Relaxed structures: Ti6AlBSb

In Ti6AlBSb, every Ti atom was replaced by Mn or Hf. Each began in the structure of Ti6AlBSb, and the atoms and the lattice relaxed within its symmetry.

Hf6AlBSb (P-6), held on the lattice of Ti6AlBSb, relaxed in PBE (GPAW):
{"group": "P-6", "cell": {"a": 7.054, "c": 3.384}, "sites": [["Al", "1d", "1/3", "2/3", 0.5], ["B", "1a", 0, 0, 0], ["Hf", "3j", 0.0068, 0.6062, 0], ["Hf", "3k", 0.0046, 0.2399, 0.5], ["Sb", "1f", "2/3", "1/3", 0.5]]}
